Trigonal Sc2Co17B3 from first principles

The starting structure is that of Y2Fe17C3 (R-3m), with Fe replaced by Co, C replaced by B, and Y replaced by Sc.

VASP relaxed the atoms and the lattice in PBE, with PBE PAW potentials (B, Sc_sv, Co), a 520 eV cutoff, Gaussian smearing of 0.1 eV and 4×4×4 k-points along the computed cell's own vectors. The spins are collinear and spin–orbit coupling is left out, so no moment has an orbital part. An atom's moment is the part within a sphere round it, so the atoms' moments needn't add up to the cell's. In a test, such moments on V to Ni lay typically 0.2 to 0.4 μB from measured ordered moments.

Computing times, on virtual CPUs of a shared Intel Xeon server
Method | k-points | Work | Runs | Total CPU time
PBE (VASP) | 4×4×4 | 1 cell of 22 atoms, relaxed | 2 | 56 min
A total includes any relaxation, mostly from another method's geometry, and further runs for band edges, spin states, other properties or references, whose cells and meshes can differ.

The PBE formation energy is against the pure elements, each relaxed by the same method, and has no fitted corrections. In a test on known compounds, such values lay typically 0.05 eV per atom from measured enthalpies, and over 0.18 in one case of ten. It doesn't show whether the crystal is stable against other compounds.

Property | Method and value
Net spin moment of the 22-atom cell | PBE gives 21.09 μB
Formation energy | PBE gives −0.064 eV/atom
Volume | PBE gives 11.48 Å³ per atom

In PBE the state given has parallel spins, and no gap or one of under 0.1 eV. Its spins started with sizes of 2.5 μB on Co. The crystal was relaxed from a start with parallel spins. No other order was tried, so the true one is left open. The relaxation kept the symmetry of the atoms and their starting spins. Any distortions of under 0.02 Å were then averaged out.

The crystal is trigonal, R-3m (No. 166, hexagonal axes), with a = 8.446 Å, c = 12.268 Å. These and the sites are of the conventional cell, and the computed one has 22 atoms.

Element | Site | Position | Spin moment in PBE (μB)
B | 9e | 0, 1/2, 0 | −0.09
Sc | 6c | 0, 0, 0.3422 | −0.21
Co | 9d | 0, 1/2, 1/2 | 1.68
Co | 18f | 0, 0.2767, 0 | 1.17
Co | 18h | 0.5016, 0.0031, 0.1542 | 1.17
Co | 6c | 0, 0, 0.0977 | 1.64